Relaxed structures: LuSc2F9

One point defect at a time was put into LuSc2F9: F vacancy (site 3 of 4); Lu interstitial. The perfect cell has 24 atoms. Its lattice was held, and the atoms relaxed.

A neutral F vacancy (site 3 of 4) in LuSc2F9 (Cmmm), 24-atom cell, spin-polarized, relaxed in PBEsol:
23
Lattice="-4.1148 5.7936 0 4.1148 5.7936 0 0 -2.8968 -8.6924" pbc="T T T"
F -2.057 2.918 -8.685
F -0.186 -1.502 -7.31
F 0.209 1.494 -7.317
F 0.186 4.291 -7.31
F -0.209 7.288 -7.317
F 2.057 6.112 -5.871
Lu -0.002 -0.001 -5.8
F -2.057 5.491 -5.801
Lu 0.002 5.793 -5.8
F 0.094 1.491 -4.279
F 0.135 4.301 -4.279
F 3.98 4.301 -4.279
F -0.094 7.285 -4.279
F -2.057 2.93 -2.924
Sc 0.008 2.896 -2.845
Sc -0.008 8.689 -2.845
F 2.057 2.858 -2.749
F -0.081 1.446 -1.445
F -0.001 4.345 -1.445
F 0.081 7.239 -1.445
F 0.001 10.139 -1.445
Sc -0.008 -0.001 -0.043
Sc 0.008 5.792 -0.043

A neutral Lu interstitial in LuSc2F9 (Cmmm), 24-atom cell, spin-polarized, relaxed in PBEsol:
25
Lattice="-4.1148 5.7936 0 4.1148 5.7936 0 0 -2.8968 -8.6924" pbc="T T T"
F 0.279 1.429 -7.646
F -0.267 7.15 -7.51
F -0.034 -1.627 -7.347
F 0.198 4.102 -7.212
F 2.023 6.177 -6.352
Lu -0.02 0.101 -6.061
Lu 0.003 5.76 -5.919
F -2.08 5.455 -5.768
F 0.131 1.767 -4.731
F -0.123 7.453 -4.583
F 3.37 4.854 -4.332
F 0.444 4.528 -4.187
F -2.065 3.445 -3.064
Sc -0.199 2.654 -2.986
F 1.972 2.849 -2.888
Sc 0.369 8.13 -2.775
Lu 2.036 5.05 -2.65
F -0.122 10.274 -1.746
F 0.192 4.25 -1.604
F 0.13 1.393 -1.45
F -0.354 7.785 -0.936
F 2.157 5.698 -0.47
Sc 0.016 5.911 -0.253
F -2.009 5.58 -0.149
Sc -3.99 5.706 -0.101
